Relaxed structures: Sn2P

Biaxial strain was applied to Sn2P in the (001) plane. Positive strain is tensile. The atoms and the rest of the lattice relaxed, so that the only stress is the imposed one.

Sn2P (I41/amd), +0.75% biaxial strain in the (001) plane, relaxed in PBEsol (GPAW):
{"group": "I4_1/amd", "origin": 2, "cell": {"a": 5.524, "c": 9.045}, "sites": [["P", "4a", 0, 0.25, 0.875], ["Sn", "8e", 0, 0.25, 0.1778]]}

Sn2P (I41/amd), +1.5% biaxial strain in the (001) plane, relaxed in PBEsol (GPAW):
{"group": "I4_1/amd", "origin": 2, "cell": {"a": 5.565, "c": 8.994}, "sites": [["P", "4a", 0, 0.25, 0.875], ["Sn", "8e", 0, 0.25, 0.1785]]}

Sn2P (I41/amd), +2.25% biaxial strain in the (001) plane, relaxed in PBEsol (GPAW):
{"group": "I4_1/amd", "origin": 2, "cell": {"a": 5.606, "c": 8.933}, "sites": [["P", "4a", 0, 0.25, 0.875], ["Sn", "8e", 0, 0.25, 0.1796]]}

Sn2P (I41/amd), +2.25% biaxial strain in the (001) plane, other dimensions held, relaxed in PBEsol (GPAW):
{"group": "I4_1/amd", "origin": 2, "cell": {"a": 5.606, "c": 9.09}, "sites": [["P", "4a", 0, 0.25, 0.875], ["Sn", "8e", 0, 0.25, 0.1771]]}
